Relaxed structures from a DFT study of Ru on Hf's site in HfO2 (Pca21)

They can include metastable forms and reference structures, such as a clean host or a free molecule. Learned potentials proposed many of the starting structures, and made any amorphous part.

A periodic cell (Hf31O64Ru, charge +3, atomic moments summing to 1 μB), relaxed in r2SCAN:
96
Lattice="10.4923 0 0 5.2462 -10.0601 0 5.2462 0 -10.1175" pbc="T T T"
Ru 10.726 -8.911 -10.083
Hf 15.929 -8.894 -10.093
Hf 13.309 -6.181 -10.081
Hf 10.679 -3.89 -10.105
Hf 8.104 -1.23 -10.081
Hf 18.445 -6.168 -10.041
O 19.923 -9.852 -8.961
O 14.516 -4.843 -8.856
O 6.69 -0.137 -8.901
O 14.597 -9.895 -8.84
O 11.898 -5.233 -8.829
O 17.136 -5.187 -8.835
O 9.271 -4.836 -8.849
O 11.994 -0.137 -8.824
O 11.161 -7.938 -8.448
O 16.444 -7.838 -8.329
O 8.57 -7.185 -8.281
O 13.806 -7.212 -8.31
O 5.969 -2.831 -8.327
O 11.207 -2.842 -8.34
O 8.585 -2.152 -8.286
O 13.834 -2.131 -8.319
Hf 13.004 -8.905 -7.57
Hf 10.305 -6.158 -7.562
Hf 15.549 -6.186 -7.553
Hf 7.695 -3.832 -7.558
Hf 12.937 -3.829 -7.576
Hf 5.091 -1.188 -7.571
Hf 18.151 -8.82 -7.513
Hf 10.364 -1.182 -7.541
O 9.071 -9.869 -6.377
O 6.468 -0.179 -6.353
O 14.323 -9.863 -6.309
O 6.448 -5.202 -6.318
O 11.69 -5.192 -6.313
O 9.085 -4.844 -6.332
O 14.305 -4.835 -6.322
O 11.683 -0.155 -6.269
O 12.364 -7.846 -5.867
O 9.761 -7.215 -5.806
O 15.011 -7.201 -5.767
O 7.155 -2.848 -5.777
O 12.392 -2.823 -5.803
O 4.535 -2.155 -5.791
O 9.779 -2.171 -5.768
O 7.129 -7.862 -5.749
Hf 10.662 -8.888 -5.072
Hf 8.045 -6.184 -5.053
Hf 13.263 -6.192 -5.062
Hf 5.41 -3.83 -5.062
Hf 8.035 -1.171 -5.055
Hf 13.28 -1.164 -5.051
Hf 15.885 -8.869 -5.005
Hf 10.668 -3.842 -5.037
O 9.277 -9.859 -3.809
O 14.513 -9.883 -3.78
O 6.643 -5.223 -3.791
O 11.915 -5.215 -3.777
O 9.278 -4.847 -3.794
O 14.526 -4.824 -3.807
O 6.647 -0.182 -3.81
O 11.912 -0.202 -3.716
O 11.221 -7.866 -3.285
O 13.864 -7.215 -3.25
O 3.343 -2.188 -3.274
O 5.969 -7.882 -3.204
O 8.572 -7.204 -3.244
O 5.963 -2.865 -3.244
O 11.212 -2.865 -3.238
O 8.577 -2.176 -3.239
Hf 5.102 -6.149 -2.626
Hf 7.73 -8.884 -2.536
Hf 12.935 -8.875 -2.544
Hf 10.323 -6.195 -2.524
Hf 7.707 -3.857 -2.526
Hf 12.951 -3.861 -2.517
Hf 5.073 -1.184 -2.539
Hf 10.294 -1.196 -2.531
O 9.05 -9.922 -1.261
O 14.36 -9.84 -1.253
O 3.838 -5.011 -1.259
O 9.075 -4.85 -1.258
O 6.468 -0.193 -1.259
O 6.448 -5.324 -1.24
O 11.679 -5.21 -1.238
O 1.124 -0.124 -1.181
O 4.536 -2.24 -0.753
O 12.445 -7.859 -0.74
O 9.746 -7.252 -0.743
O 7.169 -2.899 -0.718
O 1.913 -2.841 -0.739
O 9.77 -2.169 -0.738
O 7.125 -7.989 -0.627
O 4.579 -7.469 -0.524
Hf 10.644 -3.84 0.001
Hf 8.035 -1.196 -0.004

A periodic cell (Hf31O64Ru, charge +4), relaxed in r2SCAN:
96
Lattice="10.4923 0 0 5.2462 -10.0601 0 5.2462 0 -10.1175" pbc="T T T"
Hf 13.363 -6.13 -10.065
Hf 10.689 -3.943 -10.098
Hf 15.915 -3.843 -10.109
Hf 13.185 -1.257 -10.108
Hf 15.922 -8.854 -10.038
Hf 18.43 -6.193 -10.018
Hf 8.183 -1.331 -9.981
Ru 10.914 -8.807 -9.937
O 20.068 -9.839 -9.134
O 6.83 -0.073 -8.898
O 14.685 -9.941 -8.804
O 11.914 -5.239 -8.796
O 17.147 -5.19 -8.807
O 9.278 -4.831 -8.82
O 14.535 -4.822 -8.827
O 12.069 -0.094 -8.784
O 11.233 -7.875 -8.357
O 11.276 -2.814 -8.396
O 16.482 -7.792 -8.302
O 8.642 -7.215 -8.295
O 13.849 -7.227 -8.322
O 6.039 -2.796 -8.349
O 13.879 -2.128 -8.296
O 8.666 -2.194 -8.213
Hf 5.112 -1.204 -7.572
Hf 13.1 -8.901 -7.494
Hf 18.144 -8.775 -7.457
Hf 15.558 -6.164 -7.513
Hf 10.303 -6.098 -7.495
Hf 7.699 -3.851 -7.524
Hf 12.956 -3.816 -7.547
Hf 10.438 -1.202 -7.496
O 9.113 -9.85 -6.441
O 6.496 -0.174 -6.363
O 14.373 -9.882 -6.288
O 6.456 -5.199 -6.292
O 11.701 -5.17 -6.272
O 9.091 -4.833 -6.296
O 14.313 -4.83 -6.291
O 11.713 -0.137 -6.23
O 12.389 -7.862 -5.817
O 9.758 -7.214 -5.797
O 15.009 -7.214 -5.761
O 7.14 -2.851 -5.772
O 12.377 -2.791 -5.816
O 4.54 -2.141 -5.8
O 7.127 -7.858 -5.697
O 9.797 -2.169 -5.744
Hf 10.67 -8.89 -5.073
Hf 8.03 -1.18 -5.055
Hf 15.874 -8.883 -4.968
Hf 8.051 -6.186 -5.017
Hf 13.265 -6.197 -5.021
Hf 5.398 -3.82 -5.035
Hf 10.669 -3.825 -4.981
Hf 13.278 -1.151 -5.046
O 14.487 -9.884 -3.802
O 9.248 -9.847 -3.82
O 6.626 -5.235 -3.778
O 9.28 -4.876 -3.777
O 14.516 -4.828 -3.782
O 6.614 -0.223 -3.797
O 11.919 -5.217 -3.746
O 11.884 -0.22 -3.677
O 11.181 -7.874 -3.296
O 8.583 -2.258 -3.317
O 3.329 -2.21 -3.312
O 5.956 -7.895 -3.155
O 8.56 -7.203 -3.225
O 13.858 -7.233 -3.234
O 5.948 -2.877 -3.227
O 11.201 -2.884 -3.194
Hf 7.726 -8.883 -2.557
Hf 5.082 -6.16 -2.617
Hf 12.882 -8.902 -2.541
Hf 10.339 -6.207 -2.511
Hf 7.697 -3.889 -2.539
Hf 12.946 -3.859 -2.498
Hf 5.026 -1.198 -2.536
Hf 10.179 -1.219 -2.522
O 8.719 -0.115 -1.429
O 6.005 -9.965 -1.164
O 8.842 -10 -1.242
O 6.464 -5.378 -1.218
O 11.695 -5.214 -1.215
O 3.851 -5.065 -1.225
O 9.098 -4.825 -1.248
O 6.234 -0.173 -1.206
O 7.155 -2.94 -0.753
O 4.526 -2.312 -0.76
O 12.444 -7.871 -0.731
O 9.752 -7.244 -0.74
O 1.905 -2.816 -0.734
O 9.778 -2.182 -0.696
O 7.195 -7.945 -0.577
O 4.587 -7.618 -0.542

A periodic cell (Hf31O64Ru, charge -3, atomic moments summing to 1 μB), relaxed in r2SCAN:
96
Lattice="10.4923 0 0 5.2462 -10.0601 0 5.2462 0 -10.1175" pbc="T T T"
Hf 13.282 -6.175 -10.101
Hf 18.545 -6.199 -10.102
Hf 10.646 -3.865 -10.113
Hf 15.917 -3.838 -10.091
Hf 8.036 -1.164 -10.079
Hf 13.306 -1.164 -10.086
O 14.537 -9.896 -8.881
O 11.846 -0.229 -8.897
O 19.665 -9.951 -8.833
O 11.885 -5.241 -8.836
O 17.133 -5.238 -8.827
O 14.519 -4.86 -8.846
O 9.26 -4.826 -8.839
O 6.727 -0.29 -8.751
O 16.432 -7.911 -8.341
O 8.555 -7.186 -8.303
O 13.801 -7.225 -8.335
O 5.935 -2.875 -8.288
O 11.194 -2.883 -8.294
O 8.597 -2.22 -8.268
O 13.827 -2.242 -8.317
O 11.181 -7.908 -7.835
Hf 18.231 -8.932 -7.687
Hf 5.089 -1.098 -7.654
Hf 12.877 -8.9 -7.591
Hf 15.556 -6.228 -7.601
Hf 7.68 -3.88 -7.556
Hf 12.929 -3.874 -7.567
Hf 10.308 -1.189 -7.608
Hf 10.266 -6.232 -7.512
O 14.333 -9.896 -6.368
O 11.735 -0.221 -6.38
O 9.099 -9.851 -6.332
O 6.394 -5.223 -6.296
O 11.678 -5.229 -6.281
O 9.012 -4.866 -6.273
O 14.302 -4.848 -6.32
O 6.455 -0.213 -6.28
O 17.685 -7.903 -5.936
O 15.004 -7.222 -5.85
O 12.41 -2.864 -5.764
O 7.16 -2.847 -5.769
O 4.531 -2.164 -5.785
O 9.795 -2.177 -5.767
O 12.487 -7.954 -5.585
O 9.755 -7.156 -5.639
Hf 15.948 -8.883 -5.155
Hf 10.667 -8.868 -5.079
Hf 8.042 -1.153 -5.072
Hf 13.309 -1.164 -5.074
Hf 7.94 -6.297 -4.953
Hf 13.303 -6.204 -5.031
Hf 10.65 -3.856 -5.016
Hf 5.413 -3.833 -5.034
O 14.531 -9.81 -3.852
O 11.873 -0.137 -3.857
O 9.286 -9.884 -3.826
O 11.929 -5.213 -3.764
O 6.72 -5.075 -3.783
O 14.559 -4.861 -3.789
O 9.309 -4.833 -3.752
O 6.655 -0.19 -3.791
O 6.151 -7.606 -3.661
O 3.322 -2.171 -3.256
O 8.586 -2.144 -3.274
O 11.179 -7.892 -3.208
O 8.594 -7.197 -3.175
O 13.851 -7.193 -3.221
O 5.947 -2.804 -3.232
O 11.207 -2.838 -3.235
Hf 12.918 -8.879 -2.563
Hf 7.607 -8.883 -2.494
Hf 5.1 -6.273 -2.481
Hf 10.318 -6.197 -2.508
Hf 7.718 -3.803 -2.507
Hf 12.943 -3.839 -2.499
Hf 5.058 -1.135 -2.526
Hf 10.329 -1.094 -2.524
O 14.22 -9.931 -1.331
O 9.098 -9.823 -1.275
O 6.467 -5.202 -1.26
O 3.842 -4.796 -1.261
O 1.394 -0.457 -1.303
O 6.439 -0.18 -1.284
O 11.697 -5.22 -1.249
O 9.079 -4.82 -1.247
Ru 5.45 -8.847 -0.905
O 7.179 -7.828 -0.752
O 12.412 -7.888 -0.723
O 9.792 -7.168 -0.686
O 4.509 -7.077 -0.699
O 7.153 -2.859 -0.695
O 4.545 -2.158 -0.711
O 9.788 -2.18 -0.734
O 1.953 -2.93 -0.645
Hf 10.647 -8.89 -0.026

A periodic cell (Hf31O64Ru, charge -3, atomic moments summing to 1 μB), relaxed in r2SCAN:
96
Lattice="10.4923 0 0 5.2462 -10.0601 0 5.2462 0 -10.1175" pbc="T T T"
Hf 15.899 -8.905 -10.108
Hf 13.261 -6.262 -10.058
Hf 18.602 -6.256 -10.101
Hf 15.922 -3.874 -10.074
Hf 10.63 -3.822 -10.098
Hf 8.002 -1.083 -10.11
Hf 13.312 -1.147 -10.084
Ru 11.454 -8.829 -9.872
O 14.534 -9.909 -8.854
O 11.861 -0.226 -8.861
O 19.679 -9.954 -8.783
O 11.889 -5.247 -8.831
O 17.158 -5.246 -8.827
O 14.529 -4.863 -8.826
O 9.278 -4.837 -8.825
O 6.623 -0.42 -8.708
O 16.451 -7.922 -8.284
O 8.566 -7.189 -8.254
O 11.207 -2.893 -8.268
O 13.824 -2.251 -8.269
O 8.592 -2.211 -8.293
O 13.847 -7.191 -8.245
O 5.925 -2.927 -8.243
O 11.2 -7.895 -8.024
Hf 12.916 -8.909 -7.597
Hf 18.235 -8.938 -7.625
Hf 10.304 -6.198 -7.551
Hf 15.59 -6.22 -7.575
Hf 7.69 -3.865 -7.57
Hf 12.947 -3.909 -7.56
Hf 5.031 -1.182 -7.567
Hf 10.318 -1.205 -7.593
O 11.742 -0.235 -6.355
O 9.094 -9.885 -6.283
O 14.348 -9.913 -6.345
O 6.458 -5.244 -6.288
O 11.709 -5.238 -6.282
O 14.338 -4.859 -6.288
O 9.075 -4.846 -6.287
O 6.458 -0.203 -6.263
O 7.201 -7.92 -5.794
O 15.052 -7.224 -5.784
O 7.175 -2.872 -5.755
O 9.806 -2.193 -5.768
O 12.465 -7.922 -5.663
O 9.814 -7.195 -5.742
O 12.426 -2.891 -5.744
O 4.546 -2.205 -5.728
Hf 15.927 -8.921 -5.114
Hf 10.692 -8.878 -5.033
Hf 8.052 -6.233 -5.037
Hf 13.334 -6.228 -4.995
Hf 5.436 -3.891 -5.002
Hf 10.676 -3.863 -5.01
Hf 8.054 -1.183 -5.043
Hf 13.303 -1.205 -5.045
O 9.302 -9.907 -3.799
O 14.554 -9.881 -3.828
O 6.742 -5.2 -3.766
O 11.943 -5.226 -3.759
O 9.33 -4.866 -3.759
O 6.683 -0.202 -3.761
O 11.9 -0.222 -3.837
O 14.59 -4.889 -3.742
O 5.959 -7.894 -3.396
O 8.644 -7.251 -3.319
O 8.593 -2.207 -3.271
O 11.198 -7.901 -3.205
O 13.842 -7.221 -3.205
O 11.194 -2.863 -3.215
O 5.956 -2.845 -3.229
O 3.328 -2.186 -3.222
Hf 7.679 -8.904 -2.599
Hf 12.963 -8.907 -2.496
Hf 10.319 -6.221 -2.49
Hf 7.705 -3.851 -2.475
Hf 12.947 -3.858 -2.475
Hf 5.081 -1.166 -2.505
Hf 10.311 -1.145 -2.474
Hf 5.141 -6.32 -2.397
O 14.187 -10.054 -1.377
O 9.085 -9.806 -1.284
O 1.28 -0.185 -1.317
O 7.142 -7.56 -1.163
O 11.693 -5.225 -1.241
O 6.401 -5.092 -1.245
O 9.051 -4.878 -1.237
O 3.81 -4.785 -1.219
O 6.401 -0.175 -1.249
O 12.406 -7.913 -0.689
O 9.79 -7.201 -0.664
O 4.525 -7.138 -0.702
O 1.903 -2.848 -0.684
O 7.146 -2.82 -0.694
O 9.79 -2.22 -0.699
O 4.519 -2.131 -0.702

A periodic cell (Hf31O64Ru, charge +3, atomic moments summing to 0.9 μB), relaxed in r2SCAN:
96
Lattice="10.4923 0 0 5.2462 -10.0601 0 5.2462 0 -10.1175" pbc="T T T"
Hf 15.915 -8.875 -10.063
Hf 13.344 -6.146 -10.062
Hf 10.679 -3.913 -10.099
Hf 15.9 -3.842 -10.109
Ru 10.873 -8.838 -9.973
Hf 18.428 -6.182 -10.021
Hf 8.123 -1.273 -10.033
O 20 -9.87 -9.053
O 6.78 -0.098 -8.858
O 14.639 -9.914 -8.817
O 11.905 -5.238 -8.805
O 17.141 -5.19 -8.809
O 9.274 -4.835 -8.831
O 14.53 -4.829 -8.833
O 12.026 -0.123 -8.798
O 11.242 -2.836 -8.36
O 11.214 -7.925 -8.343
O 16.469 -7.822 -8.304
O 8.612 -7.199 -8.282
O 13.84 -7.213 -8.301
O 6.005 -2.806 -8.335
O 8.625 -2.171 -8.258
O 13.857 -2.133 -8.293
Hf 12.951 -3.819 -7.55
Hf 5.101 -1.178 -7.58
Hf 13.068 -8.896 -7.51
Hf 18.161 -8.808 -7.494
Hf 15.56 -6.178 -7.526
Hf 10.303 -6.123 -7.515
Hf 7.699 -3.836 -7.541
Hf 10.403 -1.189 -7.526
O 9.097 -9.857 -6.393
O 14.365 -9.876 -6.299
O 6.454 -5.199 -6.297
O 11.695 -5.183 -6.28
O 9.087 -4.841 -6.312
O 14.311 -4.837 -6.301
O 6.489 -0.181 -6.341
O 11.709 -0.157 -6.243
O 12.391 -7.862 -5.811
O 9.768 -7.212 -5.789
O 7.149 -2.851 -5.774
O 12.39 -2.814 -5.791
O 9.788 -2.178 -5.772
O 4.535 -2.144 -5.789
O 7.14 -7.866 -5.728
O 15.018 -7.207 -5.749
Hf 10.666 -8.895 -5.062
Hf 8.038 -1.174 -5.056
Hf 15.891 -8.88 -4.984
Hf 8.049 -6.19 -5.032
Hf 13.267 -6.195 -5.026
Hf 5.405 -3.817 -5.048
Hf 10.67 -3.826 -4.993
Hf 13.282 -1.157 -5.04
O 9.259 -9.855 -3.803
O 14.504 -9.882 -3.809
O 6.639 -5.223 -3.782
O 11.92 -5.219 -3.751
O 9.282 -4.871 -3.784
O 14.522 -4.821 -3.793
O 6.629 -0.218 -3.794
O 11.893 -0.212 -3.676
O 11.185 -7.876 -3.283
O 3.33 -2.2 -3.282
O 8.59 -2.235 -3.303
O 5.959 -7.884 -3.176
O 8.558 -7.205 -3.226
O 13.859 -7.223 -3.219
O 5.952 -2.873 -3.231
O 11.201 -2.876 -3.201
Hf 5.095 -6.146 -2.632
Hf 7.72 -8.883 -2.534
Hf 12.903 -8.91 -2.539
Hf 10.33 -6.208 -2.514
Hf 7.706 -3.869 -2.53
Hf 12.941 -3.86 -2.498
Hf 5.045 -1.192 -2.526
Hf 10.213 -1.192 -2.499
O 8.825 -0.035 -1.403
O 9.081 -4.843 -1.25
O 8.941 -9.951 -1.239
O 6.449 -5.356 -1.222
O 11.683 -5.22 -1.218
O 3.845 -5.057 -1.237
O 6.306 -0.175 -1.22
O 0.989 -0.048 -1.118
O 12.452 -7.871 -0.724
O 9.756 -7.241 -0.732
O 7.15 -2.917 -0.741
O 1.913 -2.844 -0.724
O 4.517 -2.279 -0.75
O 9.764 -2.204 -0.715
O 7.178 -7.947 -0.59
O 4.575 -7.595 -0.483
Hf 7.986 -1.22 -0.006

A periodic cell (Hf63O128Ru, charge -2), relaxed in r2SCAN:
192
Lattice="0 10.0601 10.1175 0 10.0601 -10.1175 -10.4923 10.0601 0" pbc="T T T"
O -1.197 10.256 -8.877
O -3.837 14.905 -8.86
O -6.45 15.275 -8.858
O -9.059 19.83 -8.779
O -1.941 12.961 -8.253
O -7.16 17.938 -8.306
Hf -0.18 8.914 -7.611
Hf -2.76 11.226 -7.615
Hf -5.411 13.916 -7.591
Hf -8.049 16.275 -7.577
O -1.407 10.257 -6.324
O -4.047 14.908 -6.325
O -6.665 15.274 -6.325
O -9.284 19.917 -6.294
O -0.708 7.885 -5.759
O -3.314 12.229 -5.769
O -5.941 12.915 -5.782
O -8.572 17.256 -5.763
O -3.342 17.273 -5.792
O -5.961 17.951 -5.781
O -0.704 12.967 -5.684
O -8.533 22.27 -5.679
Hf -2.439 8.887 -5.06
Hf -5.061 11.234 -5.065
Hf -5.077 16.275 -5.056
Hf -7.712 18.958 -5.063
Hf -10.31 21.312 -5.066
Hf -7.696 13.914 -5.048
Hf -2.459 13.915 -5.038
Hf -10.323 16.258 -5.036
O -1.199 5.2 -3.777
O -3.824 9.874 -3.799
O -6.443 10.238 -3.811
O -1.207 10.255 -3.8
O -9.051 14.915 -3.793
O -3.832 14.917 -3.791
O -6.444 15.282 -3.796
O -1.204 15.274 -3.782
O -9.085 19.933 -3.783
O -3.839 19.924 -3.802
O -6.463 20.317 -3.801
O -9.075 24.973 -3.776
O -4.537 12.236 -3.252
O -7.144 12.913 -3.261
O -1.907 17.912 -3.308
O -7.176 17.954 -3.25
O -1.92 7.889 -3.243
O -1.937 12.93 -3.213
O -9.793 17.269 -3.24
O -4.55 17.271 -3.248
O -9.806 22.288 -3.218
O -7.176 22.994 -3.221
Hf -0.168 3.786 -2.453
Hf -2.788 6.191 -2.521
Hf -5.416 8.887 -2.53
Hf -0.174 8.893 -2.529
Hf -8.07 11.228 -2.52
Hf -2.796 11.234 -2.528
Hf -5.42 13.917 -2.523
Hf -0.179 13.919 -2.519
Hf -8.046 16.266 -2.526
Hf -2.791 16.279 -2.526
Hf -5.435 18.953 -2.526
Hf -8.055 21.3 -2.527
O -1.595 20.124 -1.403
O -1.418 5.225 -1.253
O -4.036 9.875 -1.271
O -1.42 10.248 -1.271
O -6.632 10.267 -1.283
O -9.28 14.934 -1.263
O -4.037 14.907 -1.264
O -6.66 15.287 -1.269
O -1.423 15.275 -1.26
O -9.304 19.939 -1.263
O -4.131 19.958 -1.262
O -6.704 20.306 -1.266
O -9.29 24.961 -1.255
O -8.481 12.29 -0.798
O -0.663 2.873 -0.681
O -3.331 7.211 -0.724
O -5.957 7.89 -0.731
O -0.71 7.89 -0.716
O -3.32 12.228 -0.714
O -5.911 12.949 -0.702
O -0.705 12.922 -0.706
O -8.585 17.274 -0.716
O -3.339 17.276 -0.733
O -5.966 17.943 -0.716
O -0.703 17.916 -0.708
O -8.577 22.297 -0.709
O -3.332 22.283 -0.713
O -5.954 22.983 -0.722
O -8.563 27.309 -0.694
Hf -2.391 3.805 0.013
Hf -5.072 6.204 -0.004
Hf -7.715 8.927 -0.02
Hf -2.455 8.89 0
Hf -5.08 11.242 -0.004
Hf -7.703 13.926 0.004
Hf -2.454 13.918 0.002
Hf -10.33 16.26 0.002
Hf -5.071 16.268 -0.001
Hf -7.707 18.945 0.002
Hf -2.439 18.965 0.009
Hf -10.323 21.3 0.002
Hf -5.088 21.303 0.009
Hf -7.698 23.984 0.004
Hf -10.317 26.329 0.021
Ru -9.99 11.322 0.293
O -6.455 10.249 1.241
O -1.219 5.248 1.274
O -3.834 9.88 1.257
O -1.21 10.251 1.252
O -9.092 14.89 1.281
O -3.831 14.907 1.262
O -6.453 15.297 1.272
O -1.211 15.271 1.271
O -9.079 19.937 1.256
O -3.835 19.932 1.261
O -6.455 20.302 1.262
O -9.07 24.951 1.276
O -4.54 7.21 1.8
O -1.923 7.894 1.804
O -4.55 12.238 1.817
O -7.178 12.931 1.814
O -1.924 12.916 1.811
O -9.784 17.267 1.808
O -4.538 17.267 1.808
O -1.913 17.939 1.829
O -7.167 17.951 1.819
O -9.791 22.292 1.813
O -4.536 22.29 1.817
O -7.154 22.969 1.798
O -9.801 27.298 1.836
O -9.853 12.215 2.17
Hf -2.804 6.202 2.521
Hf -5.437 8.891 2.52
Hf -0.178 8.889 2.52
Hf -8.077 11.242 2.528
Hf -2.804 11.235 2.531
Hf -5.43 13.922 2.534
Hf -0.173 13.916 2.537
Hf -8.049 16.267 2.542
Hf -2.794 16.265 2.54
Hf -5.413 18.95 2.533
Hf -8.04 21.297 2.525
Hf -0.202 3.897 2.58
O -1.434 5.237 3.813
O -4.048 9.879 3.783
O -6.662 10.248 3.781
O -1.419 10.242 3.768
O -9.288 14.922 3.822
O -4.045 14.905 3.792
O -6.668 15.282 3.796
O -1.421 15.274 3.803
O -9.281 19.933 3.772
O -4.027 19.931 3.784
O -6.656 20.312 3.783
O -9.297 24.959 3.802
O -0.701 7.89 4.316
O -3.329 12.232 4.341
O -5.949 12.927 4.343
O -0.712 12.909 4.327
O -8.573 17.272 4.349
O -3.329 17.264 4.343
O -5.946 17.947 4.337
O -8.566 22.298 4.316
Hf -10.317 21.286 5.045
Hf -2.445 8.884 5.059
Hf -5.081 11.236 5.055
Hf -7.696 13.923 5.085
Hf -2.439 13.907 5.079
Hf -10.327 16.292 5.097
Hf -5.071 16.267 5.064
Hf -7.692 18.957 5.06
O -1.203 10.255 6.282
O -3.825 14.906 6.317
O -6.447 15.282 6.324
O -9.082 19.937 6.29
O -9.774 22.302 6.816
O -4.565 12.241 6.855
O -1.924 12.907 6.877
O -9.789 17.274 6.89
O -4.537 17.262 6.867
O -7.163 17.95 6.865
Hf -0.183 8.938 7.64
Hf -2.81 11.217 7.595
Hf -5.415 13.921 7.592
Hf -8.051 16.283 7.61
O -4.041 14.908 8.842
O -9.238 19.897 8.817
O -6.663 15.279 8.853

A periodic cell (Hf63O128Ru, atomic moments summing to 1.9 μB), relaxed in r2SCAN:
192
Lattice="0 10.0601 10.1175 0 10.0601 -10.1175 -10.4923 10.0601 0" pbc="T T T"
O -1.171 10.288 -8.932
O -3.83 14.898 -8.855
O -6.455 15.281 -8.848
O -1.923 12.946 -8.262
O -7.178 17.965 -8.303
Hf -0.182 8.914 -7.616
Hf -2.787 11.242 -7.597
Hf -5.425 13.915 -7.576
Hf -8.047 16.271 -7.576
O -1.408 10.252 -6.351
O -4.047 14.903 -6.323
O -6.672 15.273 -6.32
O -9.273 19.928 -6.336
O -0.702 7.893 -5.788
O -3.327 12.229 -5.774
O -5.955 12.915 -5.768
O -8.578 17.257 -5.766
O -3.343 17.268 -5.786
O -5.96 17.942 -5.781
O -8.566 22.294 -5.754
O -0.704 12.927 -5.749
Hf -2.445 8.888 -5.065
Hf -5.072 11.23 -5.056
Hf -10.33 16.269 -5.052
Hf -5.08 16.263 -5.051
Hf -7.702 18.94 -5.051
Hf -10.317 21.292 -5.059
Hf -7.702 13.911 -5.045
Hf -2.457 13.911 -5.043
O -1.199 5.207 -3.777
O -3.831 9.866 -3.795
O -6.457 10.248 -3.791
O -1.211 10.242 -3.808
O -9.085 14.893 -3.783
O -3.836 14.903 -3.791
O -6.461 15.271 -3.791
O -1.208 15.264 -3.786
O -9.084 19.927 -3.798
O -3.837 19.92 -3.797
O -6.461 20.304 -3.79
O -9.076 24.963 -3.784
O -1.919 7.873 -3.258
O -1.913 17.913 -3.293
O -4.546 12.23 -3.246
O -7.177 12.911 -3.228
O -1.926 12.912 -3.237
O -9.791 17.256 -3.242
O -4.552 17.258 -3.247
O -7.177 17.938 -3.249
O -9.798 22.286 -3.243
O -7.173 22.978 -3.241
Hf -0.161 3.829 -2.521
Hf -2.789 6.187 -2.51
Hf -5.419 8.881 -2.525
Hf -0.181 8.88 -2.53
Hf -8.065 11.213 -2.518
Hf -2.801 11.23 -2.524
Hf -5.425 13.911 -2.522
Hf -0.177 13.913 -2.518
Hf -8.047 16.259 -2.522
Hf -2.797 16.265 -2.526
Hf -5.431 18.942 -2.521
Hf -8.052 21.293 -2.524
O -1.582 20.142 -1.389
O -4.046 9.868 -1.265
O -6.676 10.234 -1.266
O -1.424 10.233 -1.273
O -4.047 14.895 -1.26
O -6.659 15.284 -1.262
O -1.427 15.268 -1.261
O -9.303 19.925 -1.264
O -4.116 19.947 -1.258
O -6.698 20.3 -1.26
O -9.29 24.964 -1.256
O -1.414 5.13 -1.245
O -9.282 14.871 -1.247
O -0.656 2.72 -0.65
O -3.325 7.191 -0.715
O -5.954 7.884 -0.713
O -0.72 7.857 -0.732
O -8.534 12.213 -0.654
O -3.333 12.231 -0.716
O -5.963 12.917 -0.714
O -0.713 12.911 -0.714
O -8.584 17.25 -0.716
O -3.341 17.268 -0.734
O -5.969 17.939 -0.716
O -0.716 17.916 -0.714
O -8.583 22.296 -0.718
O -3.326 22.283 -0.712
O -5.959 22.978 -0.719
O -8.578 27.332 -0.722
Hf -2.454 3.815 0.042
Hf -5.077 6.194 -0.001
Hf -7.698 8.883 -0.001
Hf -2.454 8.881 0.004
Hf -5.077 11.234 0.003
Hf -2.455 13.916 0.009
Hf -7.681 13.951 0.028
Hf -10.321 16.251 0.012
Hf -5.066 16.271 0.003
Hf -7.705 18.938 0.009
Hf -2.462 18.953 -0.009
Hf -10.323 21.293 0.004
Hf -5.092 21.296 0.009
Hf -7.702 23.977 0.006
Hf -10.324 26.324 0.008
Ru -10.127 11.329 0.167
O -1.211 5.228 1.277
O -9.064 9.944 1.252
O -3.831 9.873 1.262
O -1.209 10.244 1.253
O -6.446 10.251 1.27
O -9.077 14.907 1.283
O -3.826 14.91 1.27
O -6.448 15.284 1.269
O -1.205 15.286 1.274
O -9.079 19.934 1.264
O -3.821 19.943 1.265
O -6.454 20.303 1.268
O -9.073 24.968 1.276
O -4.548 7.201 1.806
O -1.922 7.887 1.808
O -4.543 12.239 1.808
O -7.157 12.932 1.828
O -1.917 12.919 1.815
O -9.785 17.266 1.806
O -4.534 17.272 1.808
O -7.164 17.947 1.821
O -1.914 17.974 1.826
O -9.788 22.295 1.813
O -4.539 22.301 1.814
O -7.163 22.973 1.809
O -9.777 27.351 1.8
O -9.788 12.25 1.918
Hf -2.805 6.209 2.538
Hf -5.414 8.883 2.535
Hf -0.175 8.889 2.529
Hf -2.798 11.236 2.532
Hf -5.409 13.924 2.544
Hf -0.174 13.916 2.54
Hf -2.791 16.276 2.537
Hf -5.413 18.949 2.537
Hf -8.043 21.293 2.534
Hf -0.19 3.901 2.573
Hf -7.997 11.253 2.574
Hf -8.043 16.274 2.552
O -1.429 5.226 3.809
O -4.04 9.876 3.791
O -6.651 10.245 3.807
O -1.416 10.247 3.776
O -9.29 14.92 3.817
O -4.036 14.908 3.803
O -6.659 15.281 3.799
O -1.421 15.278 3.805
O -9.284 19.931 3.793
O -4.033 19.934 3.791
O -6.661 20.308 3.796
O -9.294 24.967 3.8
O -0.708 7.886 4.323
O -3.326 12.234 4.345
O -5.953 12.915 4.341
O -0.704 12.915 4.346
O -3.329 17.266 4.341
O -5.948 17.95 4.345
O -8.572 22.294 4.335
O -8.577 17.268 4.35
Hf -2.446 8.883 5.059
Hf -5.07 11.235 5.072
Hf -7.693 13.927 5.077
Hf -2.444 13.91 5.077
Hf -10.328 16.285 5.095
Hf -5.07 16.269 5.073
Hf -7.696 18.948 5.069
Hf -10.319 21.287 5.056
O -1.204 10.247 6.287
O -3.821 14.903 6.328
O -6.45 15.276 6.326
O -9.079 19.925 6.329
O -4.556 12.239 6.864
O -1.911 12.907 6.893
O -9.795 17.269 6.887
O -4.533 17.255 6.883
O -7.16 17.944 6.871
O -9.777 22.291 6.861
Hf -0.209 8.908 7.625
Hf -2.809 11.216 7.589
Hf -5.422 13.916 7.597
Hf -8.054 16.27 7.596
O -4.043 14.895 8.856
O -6.67 15.28 8.856
O -9.326 19.97 8.864
